Relaxed structures: PtGeSb

Films of PtGeSb with (010) faces were cut to different thicknesses. Each has the bulk's composition, and bare surfaces. Indices refer to the conventional cell of the ordered crystal (P21/c). The in-plane lattice was held at the bulk's, and all atoms relaxed.

PtGeSb (P21/c), relaxed in r2SCAN:
{"group": "P2_1/c", "cell": {"a": 6.503, "b": 6.457, "c": 6.55, "beta": 116.16}, "sites": [["Ge", "4e", 0.1541, 0.6396, 0.3281], ["Pt", "4e", 0.2209, 0.5081, 0.7128], ["Sb", "4e", 0.3389, 0.1245, 0.6405]]}

The (010) surface of PtGeSb (P21/c), 6.4 Å film, relaxed in r2SCAN:
12
Lattice="6.5501 0.0211 0 -2.8868 5.8275 0 0 0 18.0328" pbc="T T F"
Ge 5.053 0.924 6.558
Sb 0.544 3.75 6.587
Pt 0.674 1.276 7.589
Pt 2.867 4.646 7.604
Sb 3.153 2.051 8.011
Ge -1.301 4.899 8.16
Ge 1.974 4.909 9.873
Sb -0.122 2.041 10.021
Pt 3.949 1.286 10.444
Pt -0.408 4.636 10.429
Sb 3.819 3.761 11.445
Ge 1.778 0.914 11.475

The (010) surface of PtGeSb (P21/c), 6.4 Å film, relaxed in PBEsol:
12
Lattice="6.5237 0.0005 0 -2.8934 5.7862 0 0 0 18.0328" pbc="T T F"
Ge 5.009 0.902 6.544
Sb 0.543 3.721 6.591
Pt 0.657 1.257 7.578
Pt 2.855 4.602 7.597
Sb 3.125 2.021 8.032
Ge -1.298 4.857 8.172
Ge 1.964 4.858 9.86
Sb -0.137 2.021 10.001
Pt -0.407 4.601 10.435
Pt 3.919 1.258 10.455
Sb 3.805 3.721 11.442
Ge 1.747 0.902 11.489

The (010) surface of PtGeSb (P21/c), 9.7 Å film, relaxed in r2SCAN:
18
Lattice="6.5501 0.0211 0 -2.8868 5.8275 0 0 0 21.2498" pbc="T T F"
Ge 5.136 0.835 6.424
Sb 0.675 3.689 6.499
Pt 0.736 1.212 7.538
Pt 2.982 4.613 7.605
Sb 3.24 2 8.06
Ge -1.138 4.852 8.194
Ge 1.948 4.972 9.742
Sb -0.11 1.994 9.862
Pt -0.325 4.539 10.573
Pt 3.989 1.31 10.677
Sb 3.773 3.855 11.388
Ge 1.715 0.877 11.508
Ge 4.801 0.997 13.055
Sb 0.423 3.849 13.19
Pt 0.682 1.236 13.645
Pt 2.928 4.637 13.712
Sb 2.988 2.16 14.751
Ge -1.473 5.013 14.826

The (010) surface of PtGeSb (P21/c), 9.7 Å film, relaxed in PBEsol:
18
Lattice="6.5237 0.0005 0 -2.8934 5.7862 0 0 0 21.2498" pbc="T T F"
Ge 5.097 0.793 6.425
Sb 0.688 3.649 6.512
Pt 0.732 1.188 7.536
Pt 2.989 4.55 7.605
Sb 3.227 1.96 8.085
Ge -1.122 4.807 8.209
Ge 1.944 4.917 9.732
Sb -0.123 1.975 9.851
Pt -0.323 4.509 10.578
Pt 3.953 1.278 10.671
Sb 3.754 3.811 11.399
Ge 1.686 0.869 11.518
Ge 4.753 0.98 13.041
Sb 0.403 3.827 13.165
Pt 0.641 1.237 13.645
Pt 2.899 4.599 13.714
Sb 2.942 2.138 14.738
Ge -1.467 4.994 14.825

The (010) surface of PtGeSb (P21/c), 12.9 Å film, relaxed in r2SCAN:
24
Lattice="6.5501 0.0211 0 -2.8868 5.8275 0 0 0 24.4669" pbc="T T F"
Ge 5.071 0.874 6.496
Sb 0.598 3.728 6.521
Pt 0.694 1.245 7.537
Pt 2.91 4.631 7.601
Sb 3.201 2.01 8.084
Ge -1.221 4.879 8.204
Ge 1.9 4.985 9.745
Sb -0.13 2.018 9.86
Pt -0.39 4.574 10.573
Pt 3.969 1.334 10.674
Sb 3.71 3.893 11.398
Ge 1.667 0.92 11.512
Ge 4.942 0.93 12.955
Sb 0.435 3.883 13.068
Pt 0.694 1.323 13.793
Pt 2.885 4.585 13.893
Sb 3.145 2.029 14.607
Ge -1.375 4.974 14.722
Ge 2.054 4.889 16.263
Sb -0.074 2 16.383
Pt 3.969 1.256 16.93
Pt -0.365 4.62 16.866
Sb 3.873 3.739 17.946
Ge 1.796 0.864 17.971

The (010) surface of PtGeSb (P21/c), 12.9 Å film, relaxed in PBEsol:
24
Lattice="6.5237 0.0005 0 -2.8934 5.7862 0 0 0 24.4669" pbc="T T F"
Ge 5.026 0.834 6.484
Sb 0.606 3.689 6.528
Pt 0.679 1.222 7.539
Pt 2.912 4.575 7.607
Sb 3.174 1.977 8.106
Ge -1.205 4.836 8.218
Ge 1.886 4.942 9.739
Sb -0.15 2.006 9.856
Pt -0.395 4.55 10.586
Pt 3.927 1.314 10.678
Sb 3.686 3.858 11.412
Ge 1.635 0.916 11.529
Ge 4.897 0.916 12.937
Sb 0.425 3.858 13.055
Pt 0.665 1.313 13.789
Pt 2.867 4.551 13.881
Sb 3.112 2.007 14.61
Ge -1.376 4.942 14.728
Ge 2.057 4.837 16.249
Sb -0.088 1.977 16.361
Pt 3.94 1.222 16.928
Pt -0.349 4.574 16.86
Sb 3.868 3.689 17.938
Ge 1.764 0.833 17.982
